Computed properties of Hg5Se2Te3 (R-3m)

Hg5Se2Te3 was modelled from Cd5Se2Te3 (R-3m; itself made from CdTe by substitution) by replacing Cd by Hg.

Method
Structure relaxed by LDA in the program VASP. Relaxed separately: the machine-learned potential PET-MAD-S 1.6.

Computing times, on virtual CPUs of a shared server
Method | k-points | One run
LDA (VASP) | 9×9×9 | 3.3 min on 4 CPUs
rSCAN (VASP) | 9×9×9 | 12 min on 8 CPUs
PET-MAD-S 1.6 | n/a | under 1 s on 1 CPU
One run is the wall time to compute the 10-atom cell from scratch, at fixed geometry with those k-points, plus any analysis of its bands, orbitals and charges, which differs between methods.

A machine-learned potential finds that this structure, once disturbed, distorts and gains at least 94 meV per atom. The density of states is a broadened average over interpolated bands, and can be 20% or more from the value at the Fermi level itself.

Properties
Property | Method and value
Formation energy (eV/atom) | LDA gives −0.091, PET-MAD-S 1.6 gives −0.073
Volume per atom (Å³) | LDA gives 24.79, PET-MAD-S 1.6 gives 26.58
Density of states at E_F (states/eV per atom) | LDA gives 0.49

It has no band gap in LDA, and the states at the Fermi level are mainly Te p and Se p. With 11×11×11 k-points in place of 9×9×9, LDA gives a density of states at E_F of 0.53 states/eV per atom.

Stability
At 0 K, PET-MAD-S 1.6 finds it unstable, with imaginary vibration at the zone centre (down to 57i cm⁻¹).

Structure
The crystal is trigonal (R-3m). Its primitive cell in extended XYZ format, in Å:
10
Lattice="-4.1094 0 0 2.0547 -3.5589 0 2.0547 1.1863 16.9509" pbc="T T T"
Se 0 0 5.121
Se 0 -2.373 11.83
Hg 0 0 0
Hg -2.055 -1.186 3.557
Hg 0 -2.373 6.705
Hg 0 0 10.246
Hg 2.055 -1.186 13.394
Te 0 -2.373 1.761
Te 2.055 -1.186 8.475
Te 0 0 15.19